Relaxed structures: SiRu

Biaxial strain was applied to SiRu in the (001) plane. Positive strain is tensile. The atoms and the rest of the lattice relaxed, so that the only stress is the imposed one.

SiRu (Pm-3m), -1.6% biaxial strain in the (001) plane, relaxed in PBEsol (Quantum ESPRESSO):
{"group": "P4/mmm", "cell": {"a": 2.863, "c": 2.937}, "sites": [["Ru", "1a", 0, 0, 0], ["Si", "1d", 0.5, 0.5, 0.5]]}

SiRu (Pm-3m), -0.8% biaxial strain in the (001) plane, relaxed in PBEsol (Quantum ESPRESSO):
{"group": "P4/mmm", "cell": {"a": 2.886, "c": 2.923}, "sites": [["Ru", "1a", 0, 0, 0], ["Si", "1d", 0.5, 0.5, 0.5]]}

SiRu (Pm-3m), +0.8% biaxial strain in the (001) plane, relaxed in PBEsol (Quantum ESPRESSO):
{"group": "P4/mmm", "cell": {"a": 2.932, "c": 2.896}, "sites": [["Ru", "1a", 0, 0, 0], ["Si", "1d", 0.5, 0.5, 0.5]]}

SiRu (Pm-3m), +1.6% biaxial strain in the (001) plane, relaxed in PBEsol (Quantum ESPRESSO):
{"group": "P4/mmm", "cell": {"a": 2.956, "c": 2.885}, "sites": [["Ru", "1a", 0, 0, 0], ["Si", "1d", 0.5, 0.5, 0.5]]}

SiRu (Pm-3m), +1.6% biaxial strain in the (001) plane, other dimensions held, relaxed in PBEsol (Quantum ESPRESSO):
{"group": "P4/mmm", "cell": {"a": 2.956, "c": 2.909}, "sites": [["Ru", "1a", 0, 0, 0], ["Si", "1d", 0.5, 0.5, 0.5]]}
